Trigonal Ru3Al2Co7 from first principles

Ru3Al2Co7 was modelled from Ru3Rh2Co7 (P3m1; itself made from Co by substitution) by replacing Rh by Al.

Structure relaxed by r2SCAN in the program VASP. Also run on that structure: BEEF-vdW (VASP). Relaxed separately: PBEsol (Quantum ESPRESSO) and the machine-learned potential PET-OMat-S.

Computing times, on virtual CPUs of a shared Intel Xeon server
Method | k-points | One run
r2SCAN (VASP) | 14×14×1 | not given
PBEsol (Quantum ESPRESSO) | 14×14×1 | 8.3 min on 8 CPUs
BEEF-vdW (VASP) | 14×14×1 | not given
PET-OMat-S | n/a | under 1 s on 1 CPU
One run is the wall time to compute the 12-atom cell from scratch, at fixed geometry with those k-points, plus any analysis of its bands, orbitals and charges, which differs between methods.

r2SCAN tends to overstate a metal's moments. BEEF-vdW is a GGA with nonlocal correlation for dispersion forces, fitted with surface chemistry in mind. The density of states is a broadened average over interpolated bands, and can be 20% or more from the value at the Fermi level itself. The spins were started parallel, and another order may lie lower.

The crystal is trigonal (P3m1). Its primitive cell in extended XYZ format, in Å:
12
Lattice="2.6298 0 0 -1.3149 2.2775 0 0 0 24.1246" pbc="T T T"
Co 1.315 0.759 3.025
Co 1.315 0.759 7.082
Co 1.315 0.759 11.099
Co 0 1.518 12.989
Co 1.315 0.759 14.923
Co 0 1.518 21.235
Co 1.315 0.759 23.115
Ru 0 1.518 5.055
Ru 0 1.518 17.006
Ru 1.315 0.759 19.119
Al 0 1.518 1.013
Al 0 1.518 9.084

At 0 K, PET-OMat-S finds no imaginary vibration at the zone centre. In r2SCAN it is unstable against its elements.

Formation energy (eV/atom): r2SCAN gives 0.030, PBEsol gives 0.006, PET-OMat-S gives −0.006
Spin moment per atom (μB): r2SCAN gives 0.96, PBEsol gives 0.65, BEEF-vdW gives 0.61
Volume per atom (Å³): r2SCAN gives 12.04, PBEsol gives 11.64, PET-OMat-S gives 12.13
Bulk modulus (GPa): PET-OMat-S gives 186
Density of states within 0.4 eV of E_F (states/eV per atom): r2SCAN gives 0.90, PBEsol gives 1.03, BEEF-vdW gives 1.11

It has no band gap in r2SCAN, and the states at the Fermi level are mainly Co d and Ru d.